Relaxed structures: ZrNi

In ZrNi, every Zr atom was replaced by La or Hf. Each began in the structure of ZrNi, and the atoms and the lattice relaxed within its symmetry.

ZrNi (Cmcm), relaxed in PBEsol (VASP):
{"group": "Cmcm", "cell": {"a": 3.259, "b": 9.867, "c": 4.02}, "sites": [["Ni", "4c", 0, 0.0827, 0.25], ["Zr", "4c", 0, 0.3611, 0.25]]}

ZrNi (Cmcm), relaxed in LDA (GPAW):
{"group": "Cmcm", "cell": {"a": 3.233, "b": 9.752, "c": 3.969}, "sites": [["Ni", "4c", 0, 0.0827, 0.25], ["Zr", "4c", 0, 0.3611, 0.25]]}

LaNi (Cmcm), relaxed in PBEsol (VASP):
{"group": "Cmcm", "cell": {"a": 3.787, "b": 10.681, "c": 4.284}, "sites": [["La", "4c", 0, 0.3654, 0.25], ["Ni", "4c", 0, 0.0747, 0.25]]}

HfNi (Cmcm), relaxed in LDA (GPAW):
{"group": "Cmcm", "cell": {"a": 3.185, "b": 9.618, "c": 3.977}, "sites": [["Hf", "4c", 0, 0.3602, 0.25], ["Ni", "4c", 0, 0.0837, 0.25]]}
